Relaxed structures: Ti3HfCN3

Films of Ti3HfCN3 with (11-20) faces were cut to different thicknesses. Each has the bulk's composition, and bare surfaces. The in-plane lattice was held at the bulk's, and all atoms relaxed.

The (11-20) surface of Ti3HfCN3 (R3m), 4.6 Å film, relaxed in PBE:
24
Lattice="10.1739 0 0 -0.936 5.2623 0 0 0 16.0859" pbc="T T F"
C 6.127 2.101 6.403
Hf 4.119 5.176 6.503
N 8.865 0.739 6.59
N 3.121 3.243 6.55
N 0.458 4.654 6.576
Ti 2.244 1.216 6.71
Ti 9.652 2.563 6.712
Ti 6.997 4.018 6.671
N 3.683 0.566 8.043
Ti 7.398 1.384 8.043
N 0.893 1.945 8.043
Hf 4.634 2.596 8.043
N 8.333 3.33 8.043
Ti 1.794 3.873 8.043
C 5.558 4.672 8.043
Ti -0.921 5.259 8.043
Ti 2.244 1.216 9.376
Ti 9.652 2.563 9.374
Ti 6.997 4.018 9.415
N 8.865 0.739 9.496
N 3.121 3.243 9.536
N 0.458 4.654 9.51
Hf 4.119 5.176 9.583
C 6.127 2.101 9.683

The (11-20) surface of Ti3HfCN3 (R3m), 6.2 Å film, relaxed in PBE:
32
Lattice="10.1739 0 0 -0.936 5.2623 0 0 0 17.6288" pbc="T T F"
C 6.114 2.036 6.43
N 3.07 3.208 6.539
Hf 4.132 5.232 6.486
N 8.876 0.706 6.633
N 0.424 4.591 6.611
Ti 2.246 1.296 6.749
Ti 7.015 3.984 6.714
Ti 9.707 2.617 6.767
Ti 7.415 1.351 7.917
Ti 1.783 3.921 7.934
Ti 0.012 0.007 7.967
N 3.658 0.598 7.959
N 0.904 1.967 8.042
Hf 4.624 2.621 7.965
N 8.337 3.316 8.016
C 5.587 4.648 7.951
N 8.805 0.685 9.612
N 0.436 4.598 9.587
Ti 2.251 1.29 9.695
C 6.055 2.016 9.678
Ti -0.456 2.638 9.662
N 3.19 3.229 9.67
Ti 6.947 3.982 9.712
Hf 4.156 5.252 9.664
Ti 7.483 1.353 10.915
Ti 1.778 3.927 10.88
Ti 9.239 5.248 10.862
N 0.892 1.96 11.017
N 8.408 3.337 10.996
N 3.538 0.577 11.09
Hf 4.6 2.601 11.143
C 5.646 4.668 11.199

The (11-20) surface of Ti3HfCN3 (R3m), 7.7 Å film, relaxed in PBE:
40
Lattice="10.1739 0 0 -0.936 5.2623 0 0 0 19.1718" pbc="T T F"
C 6.129 2.033 6.415
N 3.083 3.24 6.549
Hf 4.132 5.236 6.465
N 8.878 0.693 6.642
N 0.42 4.604 6.64
Ti 7.039 4.007 6.7
Ti 2.223 1.249 6.751
Ti 9.696 2.617 6.796
Hf 4.641 2.623 7.944
Ti 1.795 3.89 7.93
C 5.589 4.653 7.949
Ti 10.164 0.021 8.006
N 3.642 0.598 7.963
Ti 7.402 1.36 7.962
N 0.9 1.958 8.068
N 8.344 3.321 8.059
N 8.815 0.684 9.586
Ti 2.233 1.263 9.586
C 6.076 2.004 9.586
Ti -0.462 2.655 9.586
N 3.156 3.234 9.586
Ti 6.973 3.987 9.586
N 0.454 4.592 9.586
Hf 4.149 5.252 9.586
N 0.9 1.958 11.104
N 8.344 3.321 11.113
Ti 10.164 0.021 11.166
N 3.642 0.598 11.209
Ti 7.402 1.36 11.209
Hf 4.641 2.623 11.227
Ti 1.795 3.89 11.241
C 5.589 4.653 11.223
Ti 2.223 1.249 12.421
Ti 9.696 2.617 12.375
N 8.878 0.693 12.53
Ti 7.039 4.007 12.472
N 0.42 4.604 12.532
N 3.083 3.24 12.622
Hf 4.132 5.236 12.706
C 6.129 2.033 12.756
